Relaxed structures: TiTaSi2

A uniaxial stress strained TiTaSi2 along [001]. Positive strain is tensile. Indices refer to the conventional cell of the ordered crystal (Amm2). On the hexagonal axes of the simpler crystal in which Ti and Ta aren't told apart, [001] is of the type <10-10>. The atoms and the rest of the lattice relaxed, so that the only stress is the imposed one.

TiTaSi2 (P-6m2), -1.2% uniaxial strain along [001], relaxed in PBEsol (our DFT code):
{"group": "Amm2", "cell": {"a": 8.263, "b": 2.945, "c": 4.964}, "sites": [["Si", "4c", 0.2542, 0, 0.6319], ["Ta", "2a", 0, 0, 0.9691], ["Ti", "2b", 0.5, 0, 0.97]]}

TiTaSi2 (P-6m2), +1.2% uniaxial strain along [001], relaxed in PBEsol (our DFT code):
{"group": "Amm2", "cell": {"a": 8.25, "b": 2.89, "c": 5.084}, "sites": [["Si", "4c", 0.2543, 0, 0.6353], ["Ta", "2a", 0, 0, 0.9664], ["Ti", "2b", 0.5, 0, 0.966]]}

TiTaSi2 (P-6m2), +1.2% uniaxial strain along [001], relaxed in PBE (CP2K):
{"group": "Amm2", "cell": {"a": 8.266, "b": 2.921, "c": 5.149}, "sites": [["Si", "4c", 0.2539, 0, 0.6355], ["Ta", "2a", 0, 0, 0.9662], ["Ti", "2b", 0.5, 0, 0.9658]]}

TiTaSi2 (P-6m2), +2.4% uniaxial strain along [001], relaxed in PBEsol (our DFT code):
{"group": "Amm2", "cell": {"a": 8.225, "b": 2.875, "c": 5.145}, "sites": [["Si", "4c", 0.2541, 0, 0.6363], ["Ta", "2a", 0, 0, 0.9657], ["Ti", "2b", 0.5, 0, 0.9647]]}

TiTaSi2 (P-6m2), +2.4% uniaxial strain along [001], relaxed in r2SCAN (our DFT code):
{"group": "Amm2", "cell": {"a": 8.238, "b": 2.891, "c": 5.179}, "sites": [["Si", "4c", 0.2535, 0, 0.6364], ["Ta", "2a", 0, 0, 0.9656], ["Ti", "2b", 0.5, 0, 0.9646]]}

TiTaSi2 (P-6m2), +2.4% uniaxial strain along [001], relaxed in PBE (CP2K):
{"group": "Amm2", "cell": {"a": 8.239, "b": 2.906, "c": 5.21}, "sites": [["Si", "4c", 0.2538, 0, 0.6366], ["Ta", "2a", 0, 0, 0.9655], ["Ti", "2b", 0.5, 0, 0.9644]]}

TiTaSi2 (P-6m2), +2.4% uniaxial strain along [001], other dimensions held, relaxed in PBEsol (our DFT code):
{"group": "Amm2", "cell": {"a": 8.261, "b": 2.913, "c": 5.145}, "sites": [["Si", "4c", 0.2539, 0, 0.6355], ["Ta", "2a", 0, 0, 0.9662], ["Ti", "2b", 0.5, 0, 0.9657]]}

TiTaSi2 (P-6m2), +2.4% uniaxial strain along [001], other dimensions held, relaxed in PBE (CP2K):
{"group": "Amm2", "cell": {"a": 8.281, "b": 2.945, "c": 5.21}, "sites": [["Si", "4c", 0.2535, 0, 0.6357], ["Ta", "2a", 0, 0, 0.966], ["Ti", "2b", 0.5, 0, 0.9655]]}
